Monoclinic EuCa9Zn5As10 from first principles

The starting structure is that of Ca2CdAs2 (Cm), with the Ca on one of its sites replaced by Eu, and Cd replaced by Zn.

VASP relaxed the atoms and the lattice in PBE+U, with PBE PAW potentials (Ca_pv, Zn, As, Eu), a 520 eV cutoff, Gaussian smearing of 0.1 eV, U = 6 eV on Eu f and 6×6×2 k-points along the computed cell's own vectors. The spins are collinear and spin–orbit coupling is left out, so no moment has an orbital part. An atom's moment is the part within a sphere round it, so the atoms' moments needn't add up to the cell's.

Computing times, on virtual CPUs of a shared Intel Xeon server
Method | k-points | Work | Runs | Total CPU time
PBE+U (VASP) | 6×6×2 | 1 cell of 25 atoms, relaxed | 3 | 5.6 h
A total includes any relaxation, mostly from another method's geometry, and further runs for band edges, spin states, other properties or references, whose cells and meshes can differ.

The PBE+U formation energy is against the pure elements, each relaxed by the same method, and has no fitted corrections. In a test on known compounds, such values lay typically 0.05 eV per atom from measured enthalpies, and over 0.18 in one case of ten. It doesn't show whether the crystal is stable against other compounds.

Net spin moment of the 25-atom cell: PBE+U gives 7.00 μB
Formation energy: PBE+U gives −0.982 eV/atom
Volume: PBE+U gives 23.99 Å³ per atom

In PBE+U the state given has parallel spins, and a gap at the computed k-points. Its spins started with sizes of 7 μB on Eu. The crystal was relaxed from a start with parallel spins. No other order was tried, so the true one is left open. The relaxation kept the symmetry of the atoms and their starting spins. Any distortions of under 0.02 Å were then averaged out.

The crystal is monoclinic (Cm). Its 25-atom cell in fractional coordinates:
a, b, c = 4.231, 10.838, 14.186 Å; α, β, γ = 109.53°, 90°, 101.26°
Ca 0.9807 0.9615 0.386
Ca 0.833 0.666 0.4939
Ca 0.8067 0.6133 0.2255
Ca 0.4126 0.8251 0.0711
Ca 0.2783 0.5566 0.8155
Ca 0.1684 0.3368 0.4203
Ca 0.1426 0.2851 0.1502
Ca 0.1209 0.2419 0.8866
Ca 0.1081 0.2162 0.6345
Zn 0.0001 0.0002 0.002
Zn 0.7713 0.5426 0.9694
Zn 0.7165 0.4331 0.6211
Zn 0.5701 0.1401 0.2761
Zn 0.4698 0.9396 0.5491
As 0.007 0.014 0.1957
As 0.9764 0.9528 0.6511
As 0.8774 0.7549 0.905
As 0.6952 0.3903 0.2997
As 0.6767 0.3534 0.7835
As 0.5858 0.1715 0.4805
As 0.5628 0.1257 0.9818
As 0.3799 0.7597 0.3753
As 0.2805 0.5611 0.6111
As 0.2622 0.5243 0.0597
Eu 0.4363 0.8726 0.7808

Spin moments in μB, in the same order of atoms:
PBE+U: 0.00 0.00 0.00 0.00 0.00 0.00 0.00 0.00 0.00 0.00 0.00 0.00 0.00 0.00 0.00 −0.01 −0.01 0.00 0.00 0.00 −0.01 0.00 −0.01 0.00 6.74